Relaxed structures: PbCdSeTe

In PbCdSeTe, every Cd atom was replaced by Mg, Zn or Hg. Each began in the structure of PbCdSeTe, and the atoms and the lattice relaxed within its symmetry.

PbCdSeTe (P3m1), unstable to distortion according to a learned potential, relaxed in PBEsol (VASP):
{"group": "P3m1", "cell": {"a": 4.353, "c": 8.613}, "sites": [["Cd", "1c", "2/3", "1/3", 0.9931], ["Pb", "1a", 0, 0, 0.5245], ["Se", "1a", 0, 0, 0.9021], ["Te", "1c", "2/3", "1/3", 0.3303]]}

PbMgSeTe (P3m1), unstable to distortion according to a learned potential, relaxed in PBEsol (VASP):
{"group": "P3m1", "cell": {"a": 4.292, "c": 8.587}, "sites": [["Mg", "1c", "2/3", "1/3", 0.9877], ["Pb", "1a", 0, 0, 0.5253], ["Se", "1a", 0, 0, 0.9102], ["Te", "1c", "2/3", "1/3", 0.3269]]}

PbZnSeTe (P3m1), unstable to distortion according to a learned potential, relaxed in PBEsol (VASP):
{"group": "P3m1", "cell": {"a": 4.108, "c": 8.623}, "sites": [["Pb", "1a", 0, 0, 0.5218], ["Se", "1a", 0, 0, 0.9211], ["Te", "1c", "2/3", "1/3", 0.3141], ["Zn", "1c", "2/3", "1/3", 0.9929]]}

PbMgSeTe (P3m1), held on the lattice of PbCdSeTe, relaxed in PBEsol (VASP):
{"group": "P3m1", "cell": {"a": 4.353, "c": 8.613}, "sites": [["Mg", "1c", "2/3", "1/3", 0.9866], ["Pb", "1a", 0, 0, 0.523], ["Se", "1a", 0, 0, 0.9123], ["Te", "1c", "2/3", "1/3", 0.3281]]}
